Tetragonal ThCu2Pb2 from first principles

This crystal was built from ThCu2Sn2 (P4/nmm) by replacing Sn by Pb.

r2SCAN: meta-GGA DFT (our DFT code), gave the structure
PBEsol: plane-wave DFT (our DFT code), relaxed for itself
PET-MAD-S 1.6: machine-learned potential, relaxed for itself

Computing times, on virtual CPUs of a shared Intel Xeon (Granite Rapids) server
Method | k-points | One run
r2SCAN (our DFT code) | 7×7×3 | 2 min on 1 CPU
r2SCAN (VASP) | 7×7×3 | not given
PBEsol (our DFT code) | 7×7×3 | 57 s on 1 CPU
r2SCAN+SOC (our DFT code) | 7×7×3 | 2.4 min on 8 CPUs
PET-MAD-S 1.6 | n/a | under 1 s on 1 CPU
One run is the wall time to compute the 10-atom cell from scratch, at fixed geometry with those k-points, plus any analysis of its bands, orbitals and charges, which differs between methods.

A machine-learned potential finds that this structure, once disturbed, distorts and gains at least 20 meV per atom. The density of states is a broadened average over interpolated bands, and can be 20% or more from the value at the Fermi level itself.

The crystal is tetragonal (P4/nmm). Its primitive cell in POSCAR format:
ThCu2Pb2
1.0
-4.5822 0 0
0 -4.5822 0
0 0 10.5819
Cu Pb Th
4 4 2
Direct
0 0 0
0.5 0.5 0
0.5 0 0.3651
0 0.5 0.6349
0.5 0 0.1269
0 0 0.5
0.5 0.5 0.5
0 0.5 0.8731
0 0.5 0.2322
0.5 0 0.7678

Method | Formation energy (eV/atom) | Volume per atom (Å³) | Density of states at E_F (states/eV per atom) | Highest phonon at Γ (cm⁻¹)
r2SCAN | −0.127 | 22.22 | 0.31 | n/a
PBEsol | −0.075 | 21.64 | 0.33 | 219
PET-MAD-S 1.6 | −0.082 | 22.33 | n/a | 212

It has no band gap in r2SCAN.

At 0 K, PBEsol finds it unstable, with imaginary vibration at the zone centre (down to 43i cm⁻¹).